Monoclinic AgBiCl4 from first principles

This crystal was derived from CuSbCl4 (P-1; itself made from PdBr2 by substitution) by replacing Cu by Ag, then replacing Sb by Bi.

How was it computed?
PBE+D3(BJ): plane-wave DFT (VASP), gave the structure
HSE06: hybrid DFT (VASP), at the PBE+D3(BJ) geometry

Computing times, on virtual CPUs of a shared server
Method | k-points | One run
PBE+D3(BJ) (VASP) | 11×5×6 | 3.7 min on 6 CPUs
HSE06 (VASP) | 6×3×3 | 12 min on 16 CPUs
One run is the wall time to compute the 6-atom cell from scratch, at fixed geometry with those k-points, plus any analysis of its bands, orbitals and charges, which differs between methods.

The cell's proportions changed by 95% as it relaxed. Spin-orbit coupling is left out of the properties listed below, though the crystal holds Bi.

Where are the atoms?
The crystal is monoclinic (C2/m). Its primitive cell in POSCAR format:
AgBiCl4
1.0
3.7824 1.014 -0.9658
2.0551 7.8281 -0.5762
-4.0081 -2.4023 7.0455
Cl Ag Bi
4 1 1
Direct
0.4839 0.112 0.7306
0.4931 0.3618 0.2366
0.5161 0.888 0.2694
0.5069 0.6382 0.7634
0.5 0.5 0
0.5 0 0

Ag has 6 Cl at 2.72 to 2.93 Å; Bi has 6 Cl at 2.70 to 2.76 Å.

What is known of its stability?
At 0 K, local-orbital vdW-DF-C09 in the program SIESTA finds no imaginary vibration at the zone centre.

What does the calculation predict?
Property | PBE+D3(BJ) | HSE06
Band gap (eV) | 1.67 | 2.91
Formation energy (eV/atom) | −0.865 | n/a
Volume per atom (Å³) | 27.58 | n/a
Harmonic-mean electron mass (m_e) | 0.758 | n/a

In PBE+D3(BJ) the gap is direct; the valence edge is mainly Ag d and Cl p; the conduction edge is mainly Bi p.